Relaxed structures: Zr4Se2TeS5

In Zr4Se2TeS5, every Zr atom was replaced by Mo or Hf. Each began in the structure of Zr4Se2TeS5, and the atoms and the lattice relaxed within its symmetry.

Zr4Se2TeS5 (Cm), relaxed in r2SCAN+rVV10 (our DFT code):
{"group": "Cm", "cell": {"a": 12.417, "b": 7.473, "c": 8.816, "beta": 132.84}, "sites": [["S", "2a", 0.2226, 0, 0.6729], ["S", "4b", 0.0259, 0.2478, 0.8255], ["S", "4b", 0.4745, 0.2493, 0.1747], ["Se", "2a", 0.2926, 0.5, 0.3263], ["Se", "2a", 0.2938, 0, 0.3242], ["Te", "2a", 0.1871, 0.5, 0.6764], ["Zr", "2a", 0.0041, 0, 0.0027], ["Zr", "2a", 0.4967, 0, 0.9985], ["Zr", "4b", 0.2512, 0.2461, 0.4993]]}

Zr4Se2TeS5 (Cm), relaxed in LDA (VASP):
{"group": "Cm", "cell": {"a": 11.962, "b": 7.304, "c": 8.569, "beta": 132.52}, "sites": [["S", "2a", 0.2164, 0, 0.6723], ["S", "4b", 0.0316, 0.2492, 0.8254], ["S", "4b", 0.4682, 0.2501, 0.1736], ["Se", "2a", 0.2983, 0.5, 0.3263], ["Se", "2a", 0.3015, 0, 0.3265], ["Te", "2a", 0.1814, 0.5, 0.6771], ["Zr", "2a", 0.0058, 0, 0.0028], ["Zr", "2a", 0.4959, 0, 0.9988], ["Zr", "4b", 0.2506, 0.2458, 0.4991]]}

Zr4Se2TeS5 (Cm), relaxed in SCAN+rVV10 (VASP):
{"group": "Cm", "cell": {"a": 12.457, "b": 7.472, "c": 8.809, "beta": 132.8}, "sites": [["S", "2a", 0.224, 0, 0.6739], ["S", "4b", 0.0247, 0.2474, 0.8243], ["S", "4b", 0.4757, 0.249, 0.1758], ["Se", "2a", 0.2916, 0.5, 0.3249], ["Se", "2a", 0.2928, 0, 0.3231], ["Te", "2a", 0.1877, 0.5, 0.6776], ["Zr", "2a", 0.0039, 0, 0.0027], ["Zr", "2a", 0.4969, 0, 0.9987], ["Zr", "4b", 0.2513, 0.2461, 0.4994]]}

Zr4Se2TeS5 (Cm), relaxed in optB88-vdW (CP2K):
{"group": "Cm", "cell": {"a": 12.431, "b": 7.467, "c": 8.794, "beta": 132.78}, "sites": [["S", "2a", 0.222, 0, 0.6736], ["S", "4b", 0.0261, 0.2477, 0.8246], ["S", "4b", 0.474, 0.2492, 0.1757], ["Se", "2a", 0.2936, 0.5, 0.3244], ["Se", "2a", 0.2949, 0, 0.3229], ["Te", "2a", 0.1869, 0.5, 0.6789], ["Zr", "2a", 0.0042, 0, 0.0019], ["Zr", "2a", 0.4961, 0, 0.9992], ["Zr", "4b", 0.251, 0.2457, 0.4992]]}

Mo4Se2TeS5 (Cm), relaxed in rVV10 (our DFT code):
{"group": "Cm", "cell": {"a": 11.853, "b": 6.556, "c": 8.604, "beta": 131.32}, "sites": [["Mo", "2a", 0.0233, 0.5, 0.9961], ["Mo", "2a", 0.0247, 0, 0.9898], ["Mo", "4b", 0.2285, 0.247, 0.0135], ["S", "2a", 0.2367, 0, 0.7929], ["S", "4b", 0.0085, 0.2473, 0.1974], ["S", "4b", 0.4572, 0.248, 0.74], ["Se", "2a", 0.309, 0, 0.2973], ["Se", "2a", 0.3114, 0.5, 0.2945], ["Te", "2a", 0.2067, 0.5, 0.7276]]}

Mo4Se2TeS5 (Cm), relaxed in optB88-vdW (CP2K):
{"group": "Cm", "cell": {"a": 11.747, "b": 6.527, "c": 8.598, "beta": 130.54}, "sites": [["Mo", "2a", 0.023, 0.5, 0.9956], ["Mo", "2a", 0.0245, 0, 0.9895], ["Mo", "4b", 0.2289, 0.2466, 0.014], ["S", "2a", 0.2391, 0, 0.7967], ["S", "4b", 0.0065, 0.2475, 0.1942], ["S", "4b", 0.4603, 0.2481, 0.7438], ["Se", "2a", 0.3059, 0, 0.2942], ["Se", "2a", 0.3085, 0.5, 0.291], ["Te", "2a", 0.2077, 0.5, 0.7291]]}

Hf4Se2TeS5 (Cm), relaxed in r2SCAN+rVV10 (our DFT code):
{"group": "Cm", "cell": {"a": 12.48, "b": 7.395, "c": 8.782, "beta": 133.27}, "sites": [["Hf", "2a", 0.0026, 0, 0.0025], ["Hf", "2a", 0.4982, 0, 0.9984], ["Hf", "4b", 0.251, 0.246, 0.4993], ["S", "2a", 0.2244, 0, 0.6733], ["S", "4b", 0.0246, 0.2472, 0.8253], ["S", "4b", 0.476, 0.2488, 0.1752], ["Se", "2a", 0.2915, 0.5, 0.3262], ["Se", "2a", 0.2916, 0, 0.3236], ["Te", "2a", 0.1885, 0.5, 0.6765]]}

Hf4Se2TeS5 (Cm), relaxed in rVV10 (our DFT code):
{"group": "Cm", "cell": {"a": 12.431, "b": 7.47, "c": 8.789, "beta": 132.71}, "sites": [["Hf", "2a", 0.003, 0, 0.0021], ["Hf", "2a", 0.4973, 0, 0.999], ["Hf", "4b", 0.251, 0.246, 0.4994], ["S", "2a", 0.2227, 0, 0.674], ["S", "4b", 0.0257, 0.2473, 0.8242], ["S", "4b", 0.4746, 0.2489, 0.1763], ["Se", "2a", 0.2937, 0.5, 0.3244], ["Se", "2a", 0.2942, 0, 0.3223], ["Te", "2a", 0.1865, 0.5, 0.6784]]}

Hf4Se2TeS5 (Cm), relaxed in LDA (VASP):
{"group": "Cm", "cell": {"a": 12.057, "b": 7.232, "c": 8.546, "beta": 132.96}, "sites": [["Hf", "2a", 0.0038, 0, 0.0025], ["Hf", "2a", 0.4974, 0, 0.9987], ["Hf", "4b", 0.2507, 0.2458, 0.4991], ["S", "2a", 0.2194, 0, 0.6732], ["S", "4b", 0.0294, 0.248, 0.8251], ["S", "4b", 0.4707, 0.2491, 0.1745], ["Se", "2a", 0.2966, 0.5, 0.326], ["Se", "2a", 0.298, 0, 0.325], ["Te", "2a", 0.1832, 0.5, 0.6772]]}

Hf4Se2TeS5 (Cm), relaxed in SCAN+rVV10 (VASP):
{"group": "Cm", "cell": {"a": 12.47, "b": 7.361, "c": 8.744, "beta": 133.31}, "sites": [["Hf", "2a", 0.0029, 0, 0.0019], ["Hf", "2a", 0.4982, 0, 0.9991], ["Hf", "4b", 0.2509, 0.2456, 0.4994], ["S", "2a", 0.2254, 0, 0.6742], ["S", "4b", 0.0237, 0.2474, 0.8244], ["S", "4b", 0.4767, 0.2489, 0.1755], ["Se", "2a", 0.2909, 0.5, 0.3258], ["Se", "2a", 0.2911, 0, 0.3231], ["Te", "2a", 0.1889, 0.5, 0.6774]]}

Hf4Se2TeS5 (Cm), relaxed in optB88-vdW (CP2K):
{"group": "Cm", "cell": {"a": 12.407, "b": 7.392, "c": 8.714, "beta": 132.87}, "sites": [["Hf", "2a", 0.0035, 0, 0.0019], ["Hf", "2a", 0.4971, 0, 0.9996], ["Hf", "4b", 0.251, 0.246, 0.4993], ["S", "2a", 0.2236, 0, 0.6746], ["S", "4b", 0.0247, 0.2476, 0.8234], ["S", "4b", 0.4755, 0.2495, 0.177], ["Se", "2a", 0.2923, 0.5, 0.3232], ["Se", "2a", 0.2928, 0, 0.3213], ["Te", "2a", 0.1882, 0.5, 0.68]]}

Mo4Se2TeS5 (Cm), held on the lattice of Zr4Se2TeS5, relaxed in r2SCAN+rVV10 (our DFT code):
{"group": "Cm", "cell": {"a": 12.417, "b": 7.477, "c": 8.817, "beta": 132.83}, "sites": [["Mo", "2a", 0.0458, 0, 0.0941], ["Mo", "2a", 0.4571, 0, 0.9074], ["Mo", "4b", 0.2511, 0.1958, 0.4989], ["S", "2a", 0.1924, 0, 0.6443], ["S", "4b", 0.0113, 0.2519, 0.8182], ["S", "4b", 0.4888, 0.2571, 0.1818], ["Se", "2a", 0.2328, 0.5, 0.3062], ["Se", "2a", 0.3259, 0, 0.3538], ["Te", "2a", 0.2435, 0.5, 0.6965]]}

Mo4Se2TeS5 (Cm), held on the lattice of Zr4Se2TeS5, relaxed in rVV10 (our DFT code):
{"group": "Cm", "cell": {"a": 12.365, "b": 7.534, "c": 8.816, "beta": 132.38}, "sites": [["Mo", "2a", 0.0453, 0, 0.0947], ["Mo", "2a", 0.4563, 0, 0.9053], ["Mo", "4b", 0.2516, 0.1968, 0.5], ["S", "2a", 0.1894, 0, 0.6453], ["S", "4b", 0.0138, 0.2505, 0.8178], ["S", "4b", 0.4867, 0.2548, 0.1816], ["Se", "2a", 0.2386, 0.5, 0.3067], ["Se", "2a", 0.3289, 0, 0.3524], ["Te", "2a", 0.2373, 0.5, 0.6968]]}

Mo4Se2TeS5 (Cm), held on the lattice of Zr4Se2TeS5, relaxed in optB88-vdW (CP2K):
{"group": "Cm", "cell": {"a": 12.43, "b": 7.47, "c": 8.798, "beta": 132.79}, "sites": [["Mo", "2a", 0.0446, 0, 0.0928], ["Mo", "2a", 0.4568, 0, 0.9072], ["Mo", "4b", 0.252, 0.1973, 0.5004], ["S", "2a", 0.1906, 0, 0.6451], ["S", "4b", 0.013, 0.2494, 0.8182], ["S", "4b", 0.4879, 0.2535, 0.1814], ["Se", "2a", 0.2397, 0.5, 0.3068], ["Se", "2a", 0.3272, 0, 0.3515], ["Te", "2a", 0.2352, 0.5, 0.6967]]}
